Relaxed structures: Ge5Si11

One point defect at a time was put into Ge5Si11: Si vacancy (site 7 of 11); Si vacancy (site 8 of 11). The perfect cell has 32 atoms. Its lattice was held, and the atoms relaxed.

A neutral Si vacancy (site 7 of 11) in Ge5Si11 (Cm), 32-atom cell, relaxed in r2SCAN:
31
Lattice="0.5927 -3.8981 -6.709 -0.5927 -3.8981 6.709 -12.7679 1.9491 -0.0021" pbc="T T T"
Ge -1.277 -3.894 -4.627
Si -11.623 -1.942 -4.442
Si -4.488 -1.945 -3.763
Si -2.157 -1.939 -3.572
Si -7.706 -3.898 -2.913
Si -5.343 -3.901 -2.729
Ge -11.011 -1.94 -2.095
Si -8.579 -1.946 -1.888
Ge -1.566 -5.857 -1.253
Ge -1.597 -1.916 -1.247
Si -11.916 -3.909 -1.019
Si -11.947 0.02 -1.024
Si -4.771 -3.903 -0.439
Si -4.419 -0.008 -0.428
Si -2.448 -3.897 -0.212
Si -7.977 -5.873 0.388
Si -7.982 -1.926 0.385
Ge -5.562 -5.91 0.595
Ge -5.562 -1.896 0.598
Si -11.284 -3.901 1.259
Si -11.331 0.005 1.252
Ge -8.839 -3.901 1.475
Ge -8.919 0.001 1.463
Ge -1.81 -3.904 2.091
Si -12.173 -1.954 2.282
Si -5.072 -1.958 2.949
Si -2.736 -1.961 3.136
Si -8.248 -3.901 3.831
Si -5.863 -3.9 4.043
Ge -11.578 -1.951 4.617
Si -9.164 -1.954 4.823

A neutral Si vacancy (site 7 of 11) in Ge5Si11 (Cm), 32-atom cell, relaxed in PBEsol:
31
Lattice="0.5893 -3.8934 -6.7017 -0.5893 -3.8934 6.7017 -12.7417 1.9467 -0.0063" pbc="T T T"
Ge -1.301 -3.887 -4.685
Si -11.615 -1.934 -4.448
Si -4.478 -1.948 -3.771
Si -2.152 -1.942 -3.557
Si -7.701 -3.889 -2.911
Si -5.336 -3.896 -2.731
Ge -11.044 -1.927 -2.088
Si -8.593 -1.941 -1.889
Ge -1.609 -5.916 -1.215
Ge -1.675 -1.814 -1.197
Si -11.916 -3.914 -1.01
Si -11.973 0.043 -1.016
Si -4.759 -3.906 -0.444
Si -4.263 -0.026 -0.44
Si -2.438 -3.886 -0.225
Si -7.936 -5.879 0.379
Si -7.95 -1.914 0.373
Ge -5.51 -5.938 0.573
Ge -5.519 -1.88 0.579
Si -11.316 0.009 1.247
Si -11.242 -3.896 1.257
Ge -8.781 -3.897 1.475
Ge -8.903 0.001 1.457
Ge -1.819 -3.904 2.083
Si -12.149 -1.954 2.276
Si -5.063 -1.957 2.939
Si -2.726 -1.955 3.136
Si -8.216 -3.902 3.84
Si -5.822 -3.903 4.048
Ge -11.558 -1.949 4.612
Si -9.143 -1.953 4.816

A neutral Si vacancy (site 8 of 11) in Ge5Si11 (Cm), 32-atom cell, relaxed in r2SCAN:
31
Lattice="0.5927 -3.8981 -6.709 -0.5927 -3.8981 6.709 -12.7679 1.9491 -0.0021" pbc="T T T"
Ge -1.273 -3.896 -4.657
Si -11.611 -1.945 -4.449
Si -4.41 -1.969 -3.736
Si -2.082 -1.951 -3.532
Si -7.696 -3.893 -2.914
Si -5.333 -3.893 -2.711
Ge -11.045 -1.947 -2.094
Si -8.595 -1.946 -1.892
Ge -1.575 -5.91 -1.212
Ge -1.572 -1.877 -1.206
Si -11.914 -3.927 -1.014
Si -11.916 0.03 -1.012
Si -4.695 -3.898 -0.441
Si -2.373 -3.894 -0.216
Si -2.768 0.009 -0.204
Si -7.92 -5.876 0.386
Si -7.949 -1.929 0.38
Ge -5.497 -5.903 0.613
Ge -5.525 -1.905 0.612
Si -11.297 -3.902 1.254
Si -11.304 0.005 1.259
Ge -8.861 -3.907 1.441
Ge -8.89 0.002 1.458
Ge -1.798 -3.896 2.106
Si -12.159 -1.951 2.288
Si -5.018 -1.93 2.971
Si -2.685 -1.944 3.171
Si -8.261 -3.906 3.793
Si -5.899 -3.904 3.879
Ge -11.553 -1.951 4.621
Si -9.138 -1.955 4.822

A neutral Si vacancy (site 8 of 11) in Ge5Si11 (Cm), 32-atom cell, relaxed in PBEsol:
31
Lattice="0.5893 -3.8934 -6.7017 -0.5893 -3.8934 6.7017 -12.7417 1.9467 -0.0063" pbc="T T T"
Ge -1.33 -3.89 -4.742
Si -11.618 -1.936 -4.485
Si -4.414 -1.946 -3.738
Si -2.091 -1.96 -3.545
Si -7.672 -3.882 -2.905
Si -5.301 -3.885 -2.71
Ge -11.079 -1.944 -2.107
Si -8.593 -1.939 -1.889
Ge -1.626 -5.944 -1.2
Ge -1.634 -1.835 -1.201
Si -11.911 -3.938 -1.001
Si -11.936 0.046 -1.013
Si -4.698 -3.894 -0.432
Si -3.118 0.013 -0.281
Si -2.377 -3.888 -0.23
Si -7.837 -5.888 0.383
Si -7.883 -1.909 0.371
Ge -5.391 -5.99 0.567
Ge -5.431 -1.812 0.566
Si -11.277 0.006 1.249
Si -11.209 -3.9 1.257
Ge -8.736 -3.904 1.467
Ge -8.859 0.005 1.455
Ge -1.79 -3.898 2.097
Si -12.119 -1.955 2.277
Si -5.016 -1.945 2.965
Si -2.68 -1.931 3.152
Si -8.163 -3.905 3.845
Si -5.771 -3.899 4.08
Ge -11.516 -1.952 4.616
Si -9.097 -1.954 4.825
